Monoclinic K2Mn3GaO8 from first principles

The starting structure is that of Li2Mn3GaO8 (C2/m), with Li replaced by K.

Method
VASP relaxed the atoms and the lattice in PBE+U, with PBE PAW potentials (O, K_sv, Mn_pv, Ga_d), a 520 eV cutoff, Gaussian smearing of 0.05 eV, U = 3.9 eV on Mn d and 5×5×4 k-points along the computed cell's own vectors. r2SCAN was run once at that geometry, with no U, from the same starting spins. The spins are collinear and spin–orbit coupling is left out, so no moment has an orbital part. An atom's moment is the part within a sphere round it, so the atoms' moments needn't add up to the cell's. In a test, such moments on V to Ni lay typically 0.2 to 0.4 μB from measured ordered moments. In a test, a search of spin orders like the one below ended with antiparallel spins for three in four known antiferromagnets, and with parallel ones for seven in eight ferromagnets.

Computing times, on virtual CPUs of a shared server
Method | k-points | Work | Runs | Total CPU time
PBE+U (VASP) | 5×5×4 | 1 cell of 14 atoms, relaxed | 5 | 3.2 h
r2SCAN (VASP) | 5×5×4 | 1 cell of 14 atoms, fixed geometry | 1 | 31 min
A total includes any relaxation, mostly from another method's geometry, and further runs for band edges, spin states, other properties or references, whose cells and meshes can differ.

The PBE+U formation energy is against the pure elements, each relaxed by the same method but with no U on Mn. It includes the fitted corrections of Wang et al. (2021) that the Materials Project uses: −0.687 eV for each O and −1.668 eV for each Mn. In a test on known compounds, such values lay typically 0.05 eV per atom from measured enthalpies, and over 0.18 in one case of ten. It doesn't show whether the crystal is stable against other compounds.

Results
Net spin moment of the 14-atom cell: PBE+U gives 10.00 μB, r2SCAN gives 10.00 μB
Formation energy: PBE+U gives −1.835 eV/atom
Volume: PBE+U gives 13.02 Å³ per atom

In PBE+U the state given has parallel spins, and a gap at the computed k-points. Its spins started with sizes of 5 μB on Mn. The crystal was first relaxed from a start with parallel spins, and two other patterns of signs were then tried at that geometry. The first state is the one given. The nearest other had antiparallel spins that cancel, and lay 43 meV per atom of Mn above it. An order that wasn't tried may lie lower. The relaxation kept the symmetry of the atoms and their starting spins. Any distortions of under 0.02 Å were then averaged out.

Structure
The crystal is monoclinic, C2/m (No. 12), with a = 10.859 Å, b = 6.068 Å, c = 6.173 Å, β = 116.3°. These and the sites are of the conventional cell, and the computed one has 14 atoms.

Element | Site | Position | Spin moment in PBE+U (μB) | Spin moment in r2SCAN (μB)
O | 4i | 0.2166, 0, 0.1500 | −0.04 | 0.07
O | 4i | 0.7001, 0, 0.1670 | −0.13 | −0.07
O | 8j | 0.4495, 0.2102, 0.2308 | −0.11 | −0.05
K | 4i | 0.1178, 0, 0.4231 | 0.00 | 0.00
Mn | 4e | 1/4, 1/4, 0 | 3.30 | 3.03
Mn | 2d | 0, 1/2, 1/2 | 3.96 | 3.79
Ga | 2b | 0, 1/2, 0 | 0.04 | 0.04